Crystal record: Cs2SnHgCl6 (R-3)

Cs2SnHgCl6 was derived from Cs2SnHgBr6 (R-3) by replacing Br by Cl.

Method
We optimised the atoms and lattice with plane-wave PBEsol in our DFT code, keeping the symmetry. We then ran the hybrid HSE06 (PySCF) on the result. For comparison we relaxed it with the machine-learned potential PET-OMAD-S.

Computing times, on virtual CPUs of a shared AMD EPYC server
Method | k-points | One run
PBEsol (our DFT code) | 4×4×4 | 30 s on 1 CPU
r2SCAN (our DFT code) | 4×4×4 | 24 s on 1 CPU
TASK (VASP) | 4×4×4 | not given
HSE06 (PySCF) | 2×2×2 | not given
HSEsol (our DFT code) | 2×2×2 | 49 s on 1 CPU
PET-OMAD-S | n/a | under 1 s on 1 CPU
One run is the wall time to compute the 10-atom cell from scratch, at fixed geometry with those k-points, plus any analysis of its bands, orbitals and charges, which differs between methods. Semilocal runs correct the energies, forces and stresses of HSEsol (our DFT code) for a coarse k-mesh, and a single run's time leaves them out.

A machine-learned potential finds that this structure, once disturbed, distorts and gains at least 11 meV per atom. Spin-orbit coupling is left out of the properties listed below, though the crystal holds Hg.

Structure
The crystal is trigonal (R-3). Its primitive cell in POSCAR format:
Cs2SnHgCl6
1.0
0 -4.4036 6.1728
3.8136 2.2018 6.1728
-3.8136 2.2018 6.1728
Cl Sn Cs Hg
6 1 2 1
Direct
0.7536 0.2193 0.2739
0.2464 0.7807 0.7261
0.2739 0.7536 0.2193
0.7261 0.2464 0.7807
0.2193 0.2739 0.7536
0.7807 0.7261 0.2464
0.5 0.5 0.5
0.2496 0.2496 0.2496
0.7504 0.7504 0.7504
0 0 0

Sn has 6 Cl at 2.73 Å; Hg has 6 Cl at 2.66 Å.

Stability
At 0 K, PBEsol finds a vibration that is very soft or unstable, though r2SCAN in our DFT code finds no imaginary vibration at the zone centre.

Properties
Property | Method and value
Band gap (eV) | PBEsol gives 0.47, HSE06 gives 1.14
Formation energy (eV/atom) | PBEsol gives −1.390, PET-OMAD-S gives −1.376
Volume per atom (Å³) | PBEsol gives 31.10, PET-OMAD-S gives 30.95
Mean static permittivity | PBEsol gives 21.8
Harmonic-mean hole mass (m_e) | PBEsol gives 0.48

In PBEsol the gap is indirect; the valence edge is mainly Cl p and Sn s; the conduction edge is mainly Hg s and Sn p.